Relaxed structures: Bi3SbSeTe5

In Bi3SbSeTe5, one Se atom in 4 was replaced by S, As or I. All runs used one cell of 40 atoms, in which the atoms and the lattice relaxed.

Bi3SbSeTe5 (R3m), relaxed in r2SCAN+D3(BJ):
{"group": "R3m", "cell": {"a": 4.322, "c": 61.784}, "sites": [["Bi", "3a", 0, 0, 0.3018], ["Bi", "3a", 0, 0, 0.7022], ["Bi", "3a", 0, 0, 0.7996], ["Sb", "3a", 0, 0, 0.1982], ["Se", "3a", 0, 0, 0.3924], ["Te", "3a", 0, 0, 0.0022], ["Te", "3a", 0, 0, 0.1047], ["Te", "3a", 0, 0, 0.5001], ["Te", "3a", 0, 0, 0.6068], ["Te", "3a", 0, 0, 0.892]]}

Bi3SbSeTe5 (R3m), relaxed in rVV10:
{"group": "R3m", "cell": {"a": 4.425, "c": 61.053}, "sites": [["Bi", "3a", 0, 0, 0.301], ["Bi", "3a", 0, 0, 0.7031], ["Bi", "3a", 0, 0, 0.7985], ["Sb", "3a", 0, 0, 0.199], ["Se", "3a", 0, 0, 0.3942], ["Te", "3a", 0, 0, 0.0024], ["Te", "3a", 0, 0, 0.1029], ["Te", "3a", 0, 0, 0.4999], ["Te", "3a", 0, 0, 0.6053], ["Te", "3a", 0, 0, 0.8937]]}

Bi3SbSeTe5 (R3m), relaxed in HSE06+D3(BJ):
{"group": "R3m", "cell": {"a": 4.254, "c": 59.223}, "sites": [["Bi", "3a", 0, 0, 0.2012], ["Bi", "3a", 0, 0, 0.297], ["Bi", "3a", 0, 0, 0.6993], ["Sb", "3a", 0, 0, 0.8009], ["Se", "3a", 0, 0, 0.6056], ["Te", "3a", 0, 0, 0.1061], ["Te", "3a", 0, 0, 0.3954], ["Te", "3a", 0, 0, 0.4996], ["Te", "3a", 0, 0, 0.8971], ["Te", "3a", 0, 0, 0.9978]]}

S substituting for Se in Bi3SbSeTe5 (R3m), 1 in 4, relaxed in r2SCAN+D3(BJ):
{"group": "R3m", "cell": {"a": 8.634, "c": 61.692}, "sites": [["Bi", "3a", 0, 0, 0.2027], ["Bi", "3a", 0, 0, 0.2989], ["Bi", "3a", 0, 0, 0.802], ["Bi", "9b", 0.1667, 0.3334, 0.6328], ["Bi", "9b", 0.167, 0.3341, 0.1353], ["Bi", "9b", 0.1689, 0.3378, 0.5359], ["S", "3a", 0, 0, 0.8901], ["Sb", "3a", 0, 0, 0.698], ["Sb", "9b", 0, 0.5, 0.6982], ["Se", "9b", 0.0009, 0.5004, 0.8928], ["Te", "3a", 0, 0, 0.0001], ["Te", "3a", 0, 0, 0.107], ["Te", "3a", 0, 0, 0.392], ["Te", "3a", 0, 0, 0.503], ["Te", "3a", 0, 0, 0.6046], ["Te", "9b", 0.0002, 0.5001, 0.5024], ["Te", "9b", 0.0002, 0.5001, 0.1069], ["Te", "9b", 0.0003, 0.5002, 0.392], ["Te", "9b", 0.0007, 0.5004, 0], ["Te", "9b", 0.0021, 0.501, 0.6044]]}

S substituting for Se in Bi3SbSeTe5 (R3m), 1 in 4, relaxed in rVV10:
{"group": "R3m", "cell": {"a": 8.836, "c": 60.987}, "sites": [["Bi", "3a", 0, 0, 0.3012], ["Bi", "3a", 0, 0, 0.7035], ["Bi", "3a", 0, 0, 0.7977], ["Bi", "9b", 0.1667, 0.3335, 0.1317], ["Bi", "9b", 0.1671, 0.3342, 0.6346], ["Bi", "9b", 0.1692, 0.3385, 0.0369], ["S", "3a", 0, 0, 0.3918], ["Sb", "3a", 0, 0, 0.1988], ["Sb", "9b", 0.1667, 0.3334, 0.5323], ["Se", "9b", 0.0009, 0.5005, 0.3945], ["Te", "3a", 0, 0, 0.0034], ["Te", "3a", 0, 0, 0.1027], ["Te", "3a", 0, 0, 0.4999], ["Te", "3a", 0, 0, 0.6056], ["Te", "3a", 0, 0, 0.8937], ["Te", "9b", 0.0003, 0.5001, 0.0025], ["Te", "9b", 0.0003, 0.5002, 0.6054], ["Te", "9b", 0.0004, 0.5002, 0.8937], ["Te", "9b", 0.0008, 0.5004, 0.4998], ["Te", "9b", 0.0023, 0.5012, 0.1025]]}

S substituting for Se in Bi3SbSeTe5 (R3m), 1 in 4, relaxed in HSE06+D3(BJ):
{"group": "R3m", "cell": {"a": 8.496, "c": 59.199}, "sites": [["Bi", "3a", 0, 0, 0.2034], ["Bi", "3a", 0, 0, 0.298], ["Bi", "3a", 0, 0, 0.801], ["Bi", "9b", 0.1668, 0.3335, 0.6321], ["Bi", "9b", 0.1671, 0.3341, 0.1343], ["Bi", "9b", 0.1689, 0.3379, 0.5367], ["S", "3a", 0, 0, 0.8919], ["Sb", "3a", 0, 0, 0.6988], ["Sb", "9b", 0.1667, 0.3333, 0.0325], ["Se", "9b", 0.0007, 0.5003, 0.8946], ["Te", "3a", 0, 0, 0.0004], ["Te", "3a", 0, 0, 0.105], ["Te", "3a", 0, 0, 0.394], ["Te", "3a", 0, 0, 0.5031], ["Te", "3a", 0, 0, 0.6028], ["Te", "9b", 0.0001, 0.5001, 0.1048], ["Te", "9b", 0.0005, 0.5002, 0.3939], ["Te", "9b", 0.0011, 0.5006, 0.0002], ["Te", "9b", 0.0029, 0.5015, 0.6025], ["Te", "9b", 0.1667, 0.3334, 0.8357]]}

As substituting for Se in Bi3SbSeTe5 (R3m), 1 in 4, relaxed in r2SCAN+D3(BJ):
{"group": "R3m", "cell": {"a": 8.613, "c": 61.378}, "sites": [["As", "3a", 0, 0, 0.3954], ["Bi", "3a", 0, 0, 0.3008], ["Bi", "3a", 0, 0, 0.7018], ["Bi", "3a", 0, 0, 0.7982], ["Bi", "9b", 0.1667, 0.3333, 0.1322], ["Bi", "9b", 0.1679, 0.3358, 0.6357], ["Bi", "9b", 0.1713, 0.3426, 0.0373], ["Sb", "3a", 0, 0, 0.1981], ["Sb", "9b", 0.0004, 0.5002, 0.1983], ["Se", "9b", 0.0024, 0.5012, 0.3934], ["Te", "3a", 0, 0, 0.0011], ["Te", "3a", 0, 0, 0.1038], ["Te", "3a", 0, 0, 0.4998], ["Te", "3a", 0, 0, 0.6066], ["Te", "3a", 0, 0, 0.8923], ["Te", "9b", 0.0003, 0.5001, 0.8923], ["Te", "9b", 0.0006, 0.5003, 0.4996], ["Te", "9b", 0.0013, 0.5006, 0.0023], ["Te", "9b", 0.0014, 0.5007, 0.6063], ["Te", "9b", 0.0021, 0.5011, 0.1033]]}

As substituting for Se in Bi3SbSeTe5 (R3m), 1 in 4, relaxed in rVV10:
{"group": "R3m", "cell": {"a": 8.816, "c": 61.124}, "sites": [["As", "3a", 0, 0, 0.8963], ["Bi", "3a", 0, 0, 0.2023], ["Bi", "3a", 0, 0, 0.2978], ["Bi", "3a", 0, 0, 0.8], ["Bi", "9b", 0.0003, 0.5001, 0.2982], ["Bi", "9b", 0.1679, 0.3358, 0.1349], ["Bi", "9b", 0.1706, 0.3411, 0.5378], ["Sb", "3a", 0, 0, 0.6991], ["Sb", "9b", 0.0004, 0.5002, 0.6991], ["Se", "9b", 0.0018, 0.5009, 0.8944], ["Te", "3a", 0, 0, 0.1053], ["Te", "3a", 0, 0, 0.3937], ["Te", "3a", 0, 0, 0.501], ["Te", "3a", 0, 0, 0.6026], ["Te", "3a", 0, 0, 0.9997], ["Te", "9b", 0.0006, 0.5003, 0.9997], ["Te", "9b", 0.001, 0.5005, 0.5022], ["Te", "9b", 0.0011, 0.5005, 0.1049], ["Te", "9b", 0.0022, 0.5011, 0.6023], ["Te", "9b", 0.1667, 0.3335, 0.7272]]}

As substituting for Se in Bi3SbSeTe5 (R3m), 1 in 4, relaxed in HSE06+D3(BJ):
{"group": "R3m", "cell": {"a": 8.456, "c": 59.301}, "sites": [["As", "3a", 0, 0, 0.897], ["Bi", "3a", 0, 0, 0.2023], ["Bi", "3a", 0, 0, 0.2978], ["Bi", "3a", 0, 0, 0.7999], ["Bi", "9b", 0.0003, 0.5001, 0.2982], ["Bi", "9b", 0.168, 0.3361, 0.1348], ["Bi", "9b", 0.1711, 0.3421, 0.5378], ["Sb", "3a", 0, 0, 0.6991], ["Sb", "9b", 0.0005, 0.5003, 0.6991], ["Se", "9b", 0.0022, 0.5011, 0.8948], ["Te", "3a", 0, 0, 0.1049], ["Te", "3a", 0, 0, 0.394], ["Te", "3a", 0, 0, 0.5013], ["Te", "3a", 0, 0, 0.6021], ["Te", "3a", 0, 0, 0.9999], ["Te", "9b", 0.0006, 0.5003, 0.9999], ["Te", "9b", 0.0016, 0.5008, 0.1044], ["Te", "9b", 0.0018, 0.5009, 0.5022], ["Te", "9b", 0.0022, 0.5011, 0.6018], ["Te", "9b", 0.1668, 0.3335, 0.7274]]}

I substituting for Se in Bi3SbSeTe5 (R3m), 1 in 4, relaxed in r2SCAN+D3(BJ):
{"group": "R3m", "cell": {"a": 8.742, "c": 61.688}, "sites": [["Bi", "3a", 0, 0, 0.3021], ["Bi", "3a", 0, 0, 0.7018], ["Bi", "3a", 0, 0, 0.8022], ["Bi", "9b", 0.0006, 0.5003, 0.8008], ["Bi", "9b", 0.0063, 0.5032, 0.2998], ["Bi", "9b", 0.0184, 0.5092, 0.6994], ["I", "3a", 0, 0, 0.3952], ["Sb", "3a", 0, 0, 0.1992], ["Sb", "9b", 0.0001, 0.5001, 0.1989], ["Se", "9b", 0.1696, 0.3391, 0.7238], ["Te", "3a", 0, 0, 0.0011], ["Te", "3a", 0, 0, 0.1061], ["Te", "3a", 0, 0, 0.501], ["Te", "3a", 0, 0, 0.605], ["Te", "3a", 0, 0, 0.8924], ["Te", "9b", 0.1668, 0.3336, 0.2258], ["Te", "9b", 0.1676, 0.3352, 0.94], ["Te", "9b", 0.1678, 0.3355, 0.8347], ["Te", "9b", 0.1679, 0.3358, 0.3347], ["Te", "9b", 0.1697, 0.3393, 0.4402]]}

I substituting for Se in Bi3SbSeTe5 (R3m), 1 in 4, relaxed in rVV10:
{"group": "R3m", "cell": {"a": 8.94, "c": 60.979}, "sites": [["Bi", "3a", 0, 0, 0.3015], ["Bi", "3a", 0, 0, 0.7031], ["Bi", "3a", 0, 0, 0.8012], ["Bi", "9b", 0.001, 0.5005, 0.7994], ["Bi", "9b", 0.0063, 0.5031, 0.2991], ["Bi", "9b", 0.019, 0.5095, 0.7004], ["I", "3a", 0, 0, 0.3962], ["Sb", "3a", 0, 0, 0.1999], ["Sb", "9b", 0.1667, 0.3333, 0.5329], ["Se", "9b", 0.169, 0.338, 0.726], ["Te", "3a", 0, 0, 0.0013], ["Te", "3a", 0, 0, 0.104], ["Te", "3a", 0, 0, 0.5007], ["Te", "3a", 0, 0, 0.6036], ["Te", "3a", 0, 0, 0.8939], ["Te", "9b", 0.1667, 0.3335, 0.2273], ["Te", "9b", 0.1676, 0.3351, 0.9385], ["Te", "9b", 0.1677, 0.3354, 0.3351], ["Te", "9b", 0.168, 0.3361, 0.8344], ["Te", "9b", 0.1706, 0.3412, 0.4383]]}

I substituting for Se in Bi3SbSeTe5 (R3m), 1 in 4, relaxed in HSE06+D3(BJ):
{"group": "R3m", "cell": {"a": 8.59, "c": 59.221}, "sites": [["Bi", "3a", 0, 0, 0.1984], ["Bi", "3a", 0, 0, 0.2971], ["Bi", "3a", 0, 0, 0.6989], ["Bi", "9b", 0.167, 0.3341, 0.5335], ["Bi", "9b", 0.1694, 0.3388, 0.0343], ["Bi", "9b", 0.176, 0.3521, 0.6331], ["I", "3a", 0, 0, 0.6037], ["Sb", "3a", 0, 0, 0.8], ["Sb", "9b", 0.0001, 0.5, 0.8003], ["Se", "9b", 0.0049, 0.5025, 0.6073], ["Te", "3a", 0, 0, 0.1058], ["Te", "3a", 0, 0, 0.397], ["Te", "3a", 0, 0, 0.4989], ["Te", "3a", 0, 0, 0.8959], ["Te", "3a", 0, 0, 0.9994], ["Te", "9b", 0.0017, 0.5008, 0.3955], ["Te", "9b", 0.0024, 0.5012, 0.4985], ["Te", "9b", 0.0026, 0.5013, 0.9985], ["Te", "9b", 0.0076, 0.5038, 0.895], ["Te", "9b", 0.1667, 0.3334, 0.4391]]}
